Relaxed structures: Sc3InAlN5

Biaxial strain was applied to Sc3InAlN5 in the (100) plane. Positive strain is tensile. Indices refer to the conventional cell of the ordered crystal (Cm). The atoms and the rest of the lattice relaxed, so that the only stress is the imposed one.

Sc3InAlN5 (Cm), relaxed in PBE (VASP):
{"group": "Cm", "cell": {"a": 10.54, "b": 3.17, "c": 7.733, "beta": 119.32}, "sites": [["Al", "2a", 0.3024, 0.5, 0.2034], ["In", "2a", 0.0005, 0, 0.0004], ["N", "2a", 0.1105, 0.5, 0.907], ["N", "2a", 0.2088, 0, 0.2981], ["N", "2a", 0.2956, 0.5, 0.6918], ["N", "2a", 0.3884, 0, 0.1135], ["N", "2a", 0.4964, 0.5, 0.4925], ["Sc", "2a", 0.0979, 0.5, 0.3952], ["Sc", "2a", 0.2009, 0, 0.8046], ["Sc", "2a", 0.3986, 0, 0.5934]]}

Sc3InAlN5 (Cm), +1.2% biaxial strain in the (100) plane, relaxed in r2SCAN (VASP):
{"group": "Cm", "cell": {"a": 10.499, "b": 3.193, "c": 7.792, "beta": 120.08}, "sites": [["Al", "2a", 0.3024, 0.5, 0.2024], ["In", "2a", 0.0014, 0, 0.0006], ["N", "2a", 0.1114, 0.5, 0.9089], ["N", "2a", 0.2076, 0, 0.2972], ["N", "2a", 0.2967, 0.5, 0.6937], ["N", "2a", 0.3888, 0, 0.1131], ["N", "2a", 0.4948, 0.5, 0.4907], ["Sc", "2a", 0.097, 0.5, 0.3948], ["Sc", "2a", 0.2016, 0, 0.8056], ["Sc", "2a", 0.3983, 0, 0.593]]}

Sc3InAlN5 (Cm), +1.2% biaxial strain in the (100) plane, relaxed in PBE (VASP):
{"group": "Cm", "cell": {"a": 10.549, "b": 3.208, "c": 7.826, "beta": 120.04}, "sites": [["Al", "2a", 0.3027, 0.5, 0.2027], ["In", "2a", 0.0016, 0, 0.0003], ["N", "2a", 0.1116, 0.5, 0.9075], ["N", "2a", 0.2077, 0, 0.2984], ["N", "2a", 0.296, 0.5, 0.6924], ["N", "2a", 0.3883, 0, 0.1139], ["N", "2a", 0.4956, 0.5, 0.492], ["Sc", "2a", 0.097, 0.5, 0.3952], ["Sc", "2a", 0.2014, 0, 0.8049], ["Sc", "2a", 0.3982, 0, 0.5928]]}

Sc3InAlN5 (Cm), +2.4% biaxial strain in the (100) plane, relaxed in r2SCAN (VASP):
{"group": "Cm", "cell": {"a": 10.517, "b": 3.231, "c": 7.885, "beta": 120.82}, "sites": [["Al", "2a", 0.3027, 0.5, 0.2012], ["In", "2a", 0.0025, 0, 0.0003], ["N", "2a", 0.1125, 0.5, 0.9097], ["N", "2a", 0.2064, 0, 0.2977], ["N", "2a", 0.2972, 0.5, 0.6945], ["N", "2a", 0.3885, 0, 0.1136], ["N", "2a", 0.4941, 0.5, 0.4903], ["Sc", "2a", 0.0961, 0.5, 0.3947], ["Sc", "2a", 0.202, 0, 0.8058], ["Sc", "2a", 0.3979, 0, 0.5921]]}

Sc3InAlN5 (Cm), +2.4% biaxial strain in the (100) plane, relaxed in PBE (VASP):
{"group": "Cm", "cell": {"a": 10.571, "b": 3.246, "c": 7.919, "beta": 120.84}, "sites": [["Al", "2a", 0.3032, 0.5, 0.2014], ["In", "2a", 0.0028, 0, 0.9998], ["N", "2a", 0.1127, 0.5, 0.9082], ["N", "2a", 0.2063, 0, 0.2989], ["N", "2a", 0.2966, 0.5, 0.6934], ["N", "2a", 0.3878, 0, 0.1146], ["N", "2a", 0.4948, 0.5, 0.4918], ["Sc", "2a", 0.0961, 0.5, 0.3951], ["Sc", "2a", 0.2019, 0, 0.8051], ["Sc", "2a", 0.3978, 0, 0.5918]]}

Sc3InAlN5 (Cm), +3.6% biaxial strain in the (100) plane, relaxed in r2SCAN (VASP):
{"group": "Cm", "cell": {"a": 10.552, "b": 3.269, "c": 7.978, "beta": 121.67}, "sites": [["Al", "2a", 0.3042, 0.5, 0.1997], ["In", "2a", 0.0042, 0, 0.9996], ["N", "2a", 0.1134, 0.5, 0.9102], ["N", "2a", 0.2041, 0, 0.2987], ["N", "2a", 0.2976, 0.5, 0.6959], ["N", "2a", 0.3875, 0, 0.1147], ["N", "2a", 0.493, 0.5, 0.4899], ["Sc", "2a", 0.0957, 0.5, 0.3947], ["Sc", "2a", 0.2027, 0, 0.8059], ["Sc", "2a", 0.3976, 0, 0.5908]]}

Sc3InAlN5 (Cm), +3.6% biaxial strain in the (100) plane, relaxed in PBE (VASP):
{"group": "Cm", "cell": {"a": 10.619, "b": 3.284, "c": 8.012, "beta": 121.83}, "sites": [["Al", "2a", 0.1947, 0, 0.8006], ["In", "2a", 0.4951, 0.5, 0.0013], ["N", "2a", 0.0065, 0, 0.5085], ["N", "2a", 0.1136, 0.5, 0.8838], ["N", "2a", 0.203, 0, 0.3048], ["N", "2a", 0.2967, 0.5, 0.6996], ["N", "2a", 0.3862, 0, 0.0913], ["Sc", "2a", 0.1025, 0.5, 0.41], ["Sc", "2a", 0.2974, 0.5, 0.195], ["Sc", "2a", 0.4042, 0, 0.6052]]}

Sc3InAlN5 (Cm), +3.6% biaxial strain in the (100) plane, other dimensions held, relaxed in r2SCAN (VASP):
{"group": "Cm", "cell": {"a": 10.584, "b": 3.269, "c": 7.977, "beta": 120.27}, "sites": [["Al", "2a", 0.3032, 0.5, 0.2012], ["In", "2a", 0.0038, 0, 0.0004], ["N", "2a", 0.1131, 0.5, 0.9106], ["N", "2a", 0.2061, 0, 0.2981], ["N", "2a", 0.2972, 0.5, 0.6946], ["N", "2a", 0.3889, 0, 0.1138], ["N", "2a", 0.4937, 0.5, 0.4898], ["Sc", "2a", 0.0951, 0.5, 0.3946], ["Sc", "2a", 0.2029, 0, 0.8073], ["Sc", "2a", 0.396, 0, 0.5896]]}

Sc3InAlN5 (Cm), +3.6% biaxial strain in the (100) plane, other dimensions held, relaxed in PBE (VASP):
{"group": "Cm", "cell": {"a": 10.632, "b": 3.284, "c": 8.011, "beta": 120.2}, "sites": [["Al", "2a", 0.1964, 0, 0.7989], ["In", "2a", 0.4959, 0.5, 0], ["N", "2a", 0.0054, 0, 0.5085], ["N", "2a", 0.1117, 0.5, 0.885], ["N", "2a", 0.2036, 0, 0.3067], ["N", "2a", 0.2939, 0.5, 0.7005], ["N", "2a", 0.3865, 0, 0.0907], ["Sc", "2a", 0.1044, 0.5, 0.4111], ["Sc", "2a", 0.2974, 0.5, 0.1937], ["Sc", "2a", 0.405, 0, 0.6049]]}
